Relaxed structures: Mg10InAs

The amount of Cd in Mg10InAs was varied, by putting it in place of one Mg atom (site 6 of 7) in cells of 36, 24 and 12 atoms. In each cell the atoms and the lattice relaxed.

Cd substituting for Mg (site 6 of 7) in Mg10InAs (Amm2), 3.33% Cd, relaxed in PBEsol (VASP):
{"group": "Amm2", "cell": {"a": 10.233, "b": 9.693, "c": 15.775}, "sites": [["As", "2b", 0.5, 0, 0.2233], ["As", "4e", 0.5, 0.1676, 0.7209], ["Cd", "2a", 0, 0, 0.8972], ["In", "2a", 0, 0, 0.2198], ["In", "4d", 0, 0.1641, 0.7207], ["Mg", "2a", 0, 0, 0.5558], ["Mg", "2b", 0.5, 0, 0.5525], ["Mg", "2b", 0.5, 0, 0.8728], ["Mg", "4c", 0.2483, 0, 0.335], ["Mg", "4c", 0.2539, 0, 0.0016], ["Mg", "4c", 0.2661, 0, 0.6712], ["Mg", "4d", 0, 0.1677, 0.3875], ["Mg", "4d", 0, 0.1684, 0.0563], ["Mg", "4e", 0.5, 0.1667, 0.0549], ["Mg", "4e", 0.5, 0.1688, 0.3734], ["Mg", "8f", 0.2446, 0.1638, 0.8357], ["Mg", "8f", 0.2536, 0.1661, 0.5008], ["Mg", "8f", 0.263, 0.1677, 0.1723]]}

Cd substituting for Mg (site 6 of 7) in Mg10InAs (Amm2), 5% Cd, relaxed in PBEsol (VASP):
24
Lattice="0 6.4459 -0.0676 0 1.6956 -8.0085 -10.0896 -3.223 0.0338" pbc="T T T"
Mg -7.532 1.677 -8.007
Mg -2.558 4.9 -8.041
Cd 0 1.675 -6.35
Mg 0 4.885 -6.244
Mg -5.045 4.897 -6.059
Mg -5.045 1.674 -6.025
Mg -7.625 0.041 -5.35
Mg -7.641 3.311 -5.387
Mg -2.464 3.264 -5.384
Mg -2.449 6.534 -5.421
As -5.076 0.118 -3.578
In 0 3.227 -3.566
As -5.013 3.341 -3.612
In 0 6.475 -3.566
Mg -7.491 1.666 -2.759
Mg -2.599 4.889 -2.792
Mg -7.46 -1.564 -2.71
Mg -2.63 1.659 -2.744
Mg -5.053 1.564 -0.885
Mg 0 1.616 -0.909
Mg -5.037 4.787 -0.918
Mg 0 4.799 -0.928
Mg -2.545 -0.013 -0.005
Mg -7.544 3.21 -0.039

Cd substituting for Mg (site 6 of 7) in Mg10InAs (Amm2), 10% Cd, relaxed in PBEsol (VASP):
12
Lattice="0 3.2696 0 0 -1.6348 7.9444 9.9686 0 0" pbc="T T T"
Cd 0 0 1.661
Mg 4.984 0 1.998
Mg 2.376 1.635 2.598
Mg 7.593 1.635 2.598
As 4.984 1.635 4.396
In 0 1.635 4.482
Mg 2.586 0 5.227
Mg 7.383 0 5.227
Mg 0 0 7.091
Mg 4.984 0 7.11
Mg 2.533 1.635 7.936
Mg 7.436 1.635 7.936
